Relaxed structures: GeSb2S2Te2

The amount of Sn in a sheet of GeSb2S2Te2 was varied, by putting it in place of one Sb atom (site 1 of 2) in cells of 28 and 14 atoms. In each cell the atoms and the in-plane lattice relaxed.

A sheet of GeSb2S2Te2, relaxed in LDA (GPAW):
7
Lattice="3.9875 0 0 -1.9937 3.4532 0 0 0 23.335" pbc="T T F"
S 0 0 6.61
Sb 1.994 1.151 7.91
Te 0 2.302 9.995
Sb 0 0 12.028
S 1.994 1.151 13.426
Ge 0 2.302 15.214
Te 0 0 16.688

A sheet of GeSb2S2Te2, relaxed in r2SCAN (VASP):
7
Lattice="4.0664 0 0 -2.0332 3.5216 0 0 0 23.335" pbc="T T F"
S 0 0 6.487
Sb 2.033 1.174 7.791
Te 0 2.348 9.904
Sb 0 0 11.974
S 2.033 1.174 13.349
Ge 0 2.348 15.448
Te 0 0 16.918

A sheet of GeSb2S2Te2, relaxed in PBEsol (SIESTA):
7
Lattice="4.0647 0 0 -2.0323 3.5201 0 0 0 23.335" pbc="T T F"
S 0 0 6.521
Sb 2.032 1.173 7.856
Te 0 2.347 9.967
Sb 0 0 12.024
S 2.032 1.173 13.44
Ge 0 2.347 15.28
Te 0 0 16.785

Sn substituting for Sb (site 1 of 2) in a sheet of GeSb2S2Te2, 12.5% Sn, relaxed in LDA (GPAW):
28
Lattice="7.9318 0 0 -3.9659 6.8691 0 0 0 23.335" pbc="T T F"
S -1.983 3.435 6.547
S 1.983 3.539 6.532
S 0.09 6.817 6.532
S 3.875 6.817 6.532
Sn 1.983 1.145 7.809
Sb 5.949 1.125 7.867
Sb 0.017 4.589 7.867
Sb 3.949 4.589 7.867
Te 0.017 2.28 10.022
Te 3.949 2.28 10.022
Te -1.983 5.744 10.022
Te 1.983 5.724 10.007
Sb -1.983 3.435 11.892
Sb 1.983 3.443 12.044
Sb 0.007 6.865 12.044
Sb 3.959 6.865 12.044
S 1.983 1.145 13.476
S 5.949 1.115 13.457
S 0.026 4.594 13.457
S 3.94 4.594 13.457
Ge 1.983 5.724 15.244
Ge 0 2.29 15.267
Ge 3.966 2.29 15.267
Ge -1.983 5.724 15.267
Te -1.983 3.435 16.737
Te 1.983 3.437 16.737
Te 0.002 6.868 16.737
Te 3.964 6.868 16.737

Sn substituting for Sb (site 1 of 2) in a sheet of GeSb2S2Te2, 12.5% Sn, relaxed in r2SCAN (VASP):
28
Lattice="8.1114 0 0 -4.0557 7.0247 0 0 0 23.335" pbc="T T F"
S -2.028 3.512 6.442
S 2.028 3.617 6.411
S 0.091 6.972 6.411
S 3.965 6.972 6.411
Sn 2.028 1.171 7.604
Sb 6.084 1.151 7.76
Sb 0.017 4.693 7.76
Sb 4.039 4.693 7.76
Te 0.037 2.32 9.917
Te 4.019 2.32 9.917
Te -2.028 5.897 9.917
Te 2.028 5.854 9.943
Sb -2.028 3.512 11.593
Sb 2.028 3.564 12.074
Sb 0.045 6.999 12.074
Sb 4.011 6.999 12.074
S 6.084 1.055 13.408
S 0.1 4.741 13.408
S 3.956 4.741 13.408
S 2.028 1.171 13.466
Ge 0.016 2.333 15.49
Ge 4.04 2.333 15.49
Ge -2.028 5.872 15.49
Ge 2.028 5.854 15.452
Te -2.028 3.512 16.934
Te 0.004 0.002 16.957
Te 4.052 0.002 16.957
Te 2.028 3.508 16.957

Sn substituting for Sb (site 1 of 2) in a sheet of GeSb2S2Te2, 12.5% Sn, relaxed in PBEsol (SIESTA):
28
Lattice="8.0949 0 0 -4.0475 7.0104 0 0 0 23.335" pbc="T T F"
S 2.024 3.617 6.447
S 0.097 6.954 6.447
S 3.951 6.954 6.447
S -2.024 3.505 6.463
Sb 6.071 1.148 7.815
Sn 2.024 1.168 7.754
Sb 0.018 4.684 7.815
Sb 4.03 4.684 7.815
Te 0.015 2.328 10.001
Te 4.033 2.328 10.001
Te 2.024 5.842 9.983
Te -2.024 5.859 10.001
Sb -2.024 3.505 11.906
Sb 2.024 3.511 12.036
Sb 0.005 7.008 12.036
Sb 4.043 7.008 12.036
S 6.071 1.142 13.471
S 2.024 1.168 13.489
S 0.023 4.687 13.471
S 4.024 4.687 13.471
Ge -0.001 2.338 15.327
Ge 4.049 2.338 15.327
Ge -2.024 5.841 15.327
Ge 2.024 5.842 15.303
Te -2.024 3.505 16.827
Te 2.024 3.507 16.824
Te 0.002 7.009 16.824
Te 4.046 7.009 16.824

Sn substituting for Sb (site 1 of 2) in a sheet of GeSb2S2Te2, 25% Sn, relaxed in LDA (GPAW):
14
Lattice="0 6.8666 0 -3.9352 0 0 0 0 23.335" pbc="T T F"
S -1.968 3.532 6.473
S 0 6.784 6.489
Sn -1.968 1.148 7.802
Sb 0 4.608 7.799
Te 0 2.275 10.047
Te -1.968 5.721 10.042
Sb -1.968 3.439 11.954
Sb 0 6.863 12.045
S -1.968 1.129 13.503
S 0 4.617 13.499
Ge 0 2.257 15.296
Ge -1.968 5.715 15.265
Te -1.968 3.43 16.755
Te 0 6.847 16.774

Sn substituting for Sb (site 1 of 2) in a sheet of GeSb2S2Te2, 25% Sn, relaxed in r2SCAN (VASP):
14
Lattice="0 7.0554 0 -4.0199 0 0 0 0 23.335" pbc="T T F"
S -2.01 3.65 6.389
S 0 6.997 6.384
Sn -2.01 1.218 7.616
Sb 0 4.758 7.737
Te 0 2.353 9.948
Te -2.01 5.944 9.982
Sb -2.01 3.613 11.73
Sb 0 7.042 12.181
S 0 4.841 13.447
S -2.01 1.081 13.539
Ge -2.01 5.823 15.415
Ge 0 2.222 15.503
Te -2.01 3.459 16.914
Te 0 6.971 16.956

Sn substituting for Sb (site 1 of 2) in a sheet of GeSb2S2Te2, 25% Sn, relaxed in PBEsol (SIESTA):
14
Lattice="0 7.0033 0 -4.0166 0 0 0 0 23.335" pbc="T T F"
S -2.008 3.607 6.387
S 0 6.913 6.399
Sn -2.008 1.169 7.741
Sb 0 4.701 7.745
Te 0 2.321 10.032
Te -2.008 5.833 10.023
Sb -2.008 3.506 11.964
Sb 0 7.001 12.039
S -2.008 1.153 13.52
S 0 4.704 13.516
Ge -2.008 5.832 15.321
Ge 0 2.303 15.353
Te -2.008 3.5 16.842
Te 0 6.986 16.862
